Relaxed structures: La2TiBiO6

In La2TiBiO6, one Ti atom in 4 was replaced by Zr or Sn. All runs used one cell of 40 atoms, in which the atoms and the lattice relaxed.

Zr substituting for Ti in La2TiBiO6 (R3), 1 in 4, spin-polarized, relaxed in PBEsol:
{"group": "R3", "cell": {"a": 11.905, "c": 15.512}, "sites": [["Bi", "3a", 0, 0, 0.9682], ["Bi", "9b", 0.167, 0.8321, 0.3015], ["La", "3a", 0, 0, 0.2138], ["La", "3a", 0, 0, 0.7318], ["La", "9b", 0.0057, 0.5026, 0.7326], ["La", "9b", 0.1666, 0.3388, 0.5413], ["O", "9b", 0.0043, 0.6461, 0.4669], ["O", "9b", 0.0043, 0.3715, 0.6115], ["O", "9b", 0.0104, 0.1582, 0.4562], ["O", "9b", 0.0137, 0.8716, 0.6103], ["O", "9b", 0.0279, 0.1944, 0.7983], ["O", "9b", 0.029, 0.8272, 0.9456], ["O", "9b", 0.1688, 0.6991, 0.9473], ["O", "9b", 0.177, 0.4791, 0.7992], ["Ti", "9b", 0.1647, 0.8303, 0.852], ["Zr", "3a", 0, 0, 0.5134]]}

Sn substituting for Ti in La2TiBiO6 (R3), 1 in 4, spin-polarized, relaxed in PBEsol:
{"group": "R3", "cell": {"a": 11.897, "c": 15.552}, "sites": [["Bi", "3a", 0, 0, 0.968], ["Bi", "9b", 0.0006, 0.4997, 0.9679], ["La", "3a", 0, 0, 0.2131], ["La", "3a", 0, 0, 0.734], ["La", "9b", 0.0047, 0.5022, 0.7322], ["La", "9b", 0.1669, 0.3384, 0.5402], ["O", "9b", 0.0042, 0.6454, 0.4662], ["O", "9b", 0.0062, 0.3713, 0.6116], ["O", "9b", 0.0077, 0.1556, 0.4572], ["O", "9b", 0.0095, 0.8695, 0.6115], ["O", "9b", 0.0266, 0.1942, 0.7984], ["O", "9b", 0.0284, 0.8268, 0.945], ["O", "9b", 0.1705, 0.7017, 0.9458], ["O", "9b", 0.1756, 0.4788, 0.7992], ["Sn", "3a", 0, 0, 0.5186], ["Ti", "9b", 0.1652, 0.8303, 0.852]]}
